Relaxed structures: Cu2ZnGeTe4

In Cu2ZnGeTe4, one Cu atom in 8 (site 2 of 2) was replaced by Nb, Ta or Ir. All runs used one cell of 32 atoms, in which the atoms and the lattice relaxed.

Cu2ZnGeTe4 (I-4), relaxed in r2SCAN+D3(BJ):
{"group": "I-4", "cell": {"a": 5.991, "c": 11.892}, "sites": [["Cu", "2a", 0, 0, 0], ["Cu", "2d", 0, 0.5, 0.75], ["Ge", "2c", 0, 0.5, 0.25], ["Te", "8g", 0.2394, 0.2489, 0.8763], ["Zn", "2b", 0, 0, 0.5]]}

Nb substituting for Cu (site 2 of 2) in Cu2ZnGeTe4 (I-4), 1 in 8, spin-polarized, relaxed in r2SCAN:
{"group": "I-4", "cell": {"a": 8.601, "c": 24.22}, "sites": [["Cu", "2a", 0, 0, 0], ["Cu", "2b", 0, 0, 0.5], ["Cu", "2c", 0, 0.5, 0.25], ["Cu", "8g", 0.243, 0.2501, 0.1227], ["Ge", "4e", 0, 0, 0.249], ["Ge", "4f", 0, 0.5, 0.5004], ["Nb", "2d", 0, 0.5, 0.75], ["Te", "8g", 0.0045, 0.2548, 0.6812], ["Te", "8g", 0.0056, 0.7558, 0.4379], ["Te", "8g", 0.0059, 0.2596, 0.186], ["Te", "8g", 0.0069, 0.7575, 0.938], ["Zn", "8g", 0.2396, 0.751, 0.122]]}

Nb substituting for Cu (site 2 of 2) in Cu2ZnGeTe4 (I-4), 1 in 8, spin-polarized, relaxed in PBEsol:
{"group": "I-4", "cell": {"a": 8.531, "c": 24.05}, "sites": [["Cu", "2a", 0, 0, 0], ["Cu", "2b", 0, 0, 0.5], ["Cu", "2c", 0, 0.5, 0.25], ["Cu", "8g", 0.2427, 0.2502, 0.1227], ["Ge", "4e", 0, 0, 0.2491], ["Ge", "4f", 0, 0.5, 0.5003], ["Nb", "2d", 0, 0.5, 0.75], ["Te", "8g", 0.0054, 0.2578, 0.6813], ["Te", "8g", 0.0061, 0.7587, 0.4375], ["Te", "8g", 0.0067, 0.2617, 0.1861], ["Te", "8g", 0.0077, 0.7599, 0.9377], ["Zn", "8g", 0.2386, 0.7512, 0.1217]]}

Nb substituting for Cu (site 2 of 2) in Cu2ZnGeTe4 (I-4), 1 in 8, spin-polarized, relaxed in r2SCAN+D3(BJ):
{"group": "I-4", "cell": {"a": 8.548, "c": 24.058}, "sites": [["Cu", "2a", 0, 0, 0], ["Cu", "2b", 0, 0, 0.5], ["Cu", "2c", 0, 0.5, 0.25], ["Cu", "8g", 0.243, 0.2502, 0.1227], ["Ge", "4e", 0, 0, 0.2492], ["Ge", "4f", 0, 0.5, 0.5005], ["Nb", "2d", 0, 0.5, 0.75], ["Te", "8g", 0.0044, 0.2544, 0.681], ["Te", "8g", 0.0056, 0.7559, 0.4379], ["Te", "8g", 0.0059, 0.2596, 0.1862], ["Te", "8g", 0.0068, 0.7576, 0.9379], ["Zn", "8g", 0.2395, 0.7509, 0.122]]}

Ta substituting for Cu (site 2 of 2) in Cu2ZnGeTe4 (I-4), 1 in 8, spin-polarized, relaxed in r2SCAN:
{"group": "I-4", "cell": {"a": 8.61, "c": 24.282}, "sites": [["Cu", "2a", 0, 0, 0], ["Cu", "2b", 0, 0, 0.5], ["Cu", "2c", 0, 0.5, 0.25], ["Cu", "8g", 0.2409, 0.2502, 0.1222], ["Ge", "4e", 0, 0, 0.2491], ["Ge", "4f", 0, 0.5, 0.0004], ["Ta", "2d", 0, 0.5, 0.75], ["Te", "8g", 0.0046, 0.7576, 0.4375], ["Te", "8g", 0.0053, 0.2616, 0.6818], ["Te", "8g", 0.0053, 0.2598, 0.1859], ["Te", "8g", 0.0077, 0.7572, 0.9385], ["Zn", "8g", 0.2375, 0.7529, 0.1212]]}

Ta substituting for Cu (site 2 of 2) in Cu2ZnGeTe4 (I-4), 1 in 8, spin-polarized, relaxed in PBEsol (doubtful):
{"group": "I-4", "cell": {"a": 8.554, "c": 24.051}, "sites": [["Cu", "2a", 0, 0, 0], ["Cu", "2b", 0, 0, 0.5], ["Cu", "2c", 0, 0.5, 0.25], ["Cu", "8g", 0.2399, 0.2509, 0.1219], ["Ge", "4e", 0, 0, 0.2504], ["Ge", "4f", 0, 0.5, 0.0009], ["Ta", "2d", 0, 0.5, 0.75], ["Te", "8g", 0.0044, 0.7605, 0.4372], ["Te", "8g", 0.0061, 0.2607, 0.1862], ["Te", "8g", 0.0068, 0.2644, 0.6809], ["Te", "8g", 0.0089, 0.7589, 0.9384], ["Zn", "8g", 0.2361, 0.7538, 0.1211]]}

Ir substituting for Cu (site 2 of 2) in Cu2ZnGeTe4 (I-4), 1 in 8, relaxed in r2SCAN:
{"group": "I-4", "cell": {"a": 8.539, "c": 24.01}, "sites": [["Cu", "2a", 0, 0, 0], ["Cu", "2b", 0, 0, 0.5], ["Cu", "2c", 0, 0.5, 0.25], ["Cu", "8g", 0.2478, 0.2493, 0.1245], ["Ge", "4e", 0, 0, 0.2512], ["Ge", "4f", 0, 0.5, 0.0006], ["Ir", "2d", 0, 0.5, 0.75], ["Te", "8g", 0.0051, 0.7571, 0.4362], ["Te", "8g", 0.0053, 0.2541, 0.1874], ["Te", "8g", 0.0059, 0.7553, 0.9371], ["Te", "8g", 0.0088, 0.2625, 0.6865], ["Zn", "8g", 0.248, 0.249, 0.8749]]}

Ir substituting for Cu (site 2 of 2) in Cu2ZnGeTe4 (I-4), 1 in 8, relaxed in PBEsol:
{"group": "I-4", "cell": {"a": 8.485, "c": 23.793}, "sites": [["Cu", "2a", 0, 0, 0], ["Cu", "2b", 0, 0, 0.5], ["Cu", "2c", 0, 0.5, 0.25], ["Cu", "8g", 0.247, 0.2495, 0.1241], ["Ge", "4e", 0, 0, 0.2515], ["Ge", "4f", 0, 0.5, 0.0006], ["Ir", "2d", 0, 0.5, 0.75], ["Te", "8g", 0.0054, 0.7597, 0.436], ["Te", "8g", 0.0061, 0.7582, 0.9368], ["Te", "8g", 0.0064, 0.2562, 0.1873], ["Te", "8g", 0.0097, 0.2637, 0.6858], ["Zn", "8g", 0.2483, 0.2485, 0.8749]]}

Ir substituting for Cu (site 2 of 2) in Cu2ZnGeTe4 (I-4), 1 in 8, relaxed in r2SCAN+D3(BJ):
{"group": "I-4", "cell": {"a": 8.483, "c": 23.857}, "sites": [["Cu", "2a", 0, 0, 0], ["Cu", "2b", 0, 0, 0.5], ["Cu", "2c", 0, 0.5, 0.25], ["Cu", "8g", 0.2475, 0.2496, 0.1244], ["Ge", "4e", 0, 0, 0.2513], ["Ge", "4f", 0, 0.5, 0.0005], ["Ir", "2d", 0, 0.5, 0.75], ["Te", "8g", 0.0051, 0.7571, 0.4363], ["Te", "8g", 0.0053, 0.2544, 0.1874], ["Te", "8g", 0.0057, 0.7557, 0.937], ["Te", "8g", 0.0088, 0.2618, 0.6863], ["Zn", "8g", 0.2483, 0.249, 0.8748]]}

Ir substituting for Cu (site 2 of 2) in Cu2ZnGeTe4 (I-4), 1 in 8, relaxed in HSE06:
{"group": "I-4", "cell": {"a": 8.545, "c": 24.188}, "sites": [["Cu", "2a", 0, 0, 0], ["Cu", "2b", 0, 0, 0.5], ["Cu", "2c", 0, 0.5, 0.25], ["Cu", "8g", 0.2468, 0.2494, 0.1243], ["Ge", "4e", 0, 0, 0.2519], ["Ge", "4f", 0, 0.5, 0.0008], ["Ir", "2d", 0, 0.5, 0.75], ["Te", "8g", 0.0039, 0.752, 0.4369], ["Te", "8g", 0.0043, 0.2498, 0.1879], ["Te", "8g", 0.0057, 0.7506, 0.9381], ["Te", "8g", 0.008, 0.2638, 0.6868], ["Zn", "8g", 0.247, 0.2487, 0.8748]]}
